Crystal record: LaTi2RuO6 (Cm)

LaTi2RuO6 was built from LaTi2BiO6 (Cm; itself made from BiFeO3 by substitution) by replacing Bi by Ru.

Method
The geometry is from PBEsol (GPAW, 800 eV cutoff) under symmetry constraints.

Computing times, on virtual CPUs of a shared server
Method | k-points | One run
PBEsol (GPAW) | 8×8×4 | 6.8 min on 8 CPUs
One run is the wall time to compute the 10-atom cell from scratch, at fixed geometry with those k-points, plus any analysis of its bands, orbitals and charges, which differs between methods.

A machine-learned potential finds that this structure, once disturbed, distorts and gains at least 109 meV per atom. The density of states is a broadened average over interpolated bands, and can be 20% or more from the value at the Fermi level itself. PBEsol often misses the gap of magnetic compounds like this one. The spins were started parallel, and another order may lie lower.

Structure
Monoclinic, Cm (No. 8), with a = 5.512 Å, b = 5.457 Å, c = 7.842 Å, β = 91.5°
O 4b (0.347, 0.236, 0.511), 2a (0.030, 0, 0.783), 4b (0.320, 0.243, 0.051), 2a (0.066, 0, 0.281)
Ti 2a (0.073, 0, 0.536), 2a (0.053, 0, 0.022)
La 2a (0.565, 0, 0.274)
Ru 2a (0.425, 0, 0.751)

Stability
The machine-learned potential SevenNet-l3i5 relaxes the crystal into a higher symmetry, or very nearly so.

Properties
Property | PBEsol
Formation energy (eV/atom) | −2.461
Spin moment per atom (μB) | 0.30
Volume per atom (Å³) | 11.79
Density of states at E_F (states/eV per atom) | 0.24

It has no band gap in PBEsol, and the states at the Fermi level are mainly Ru d.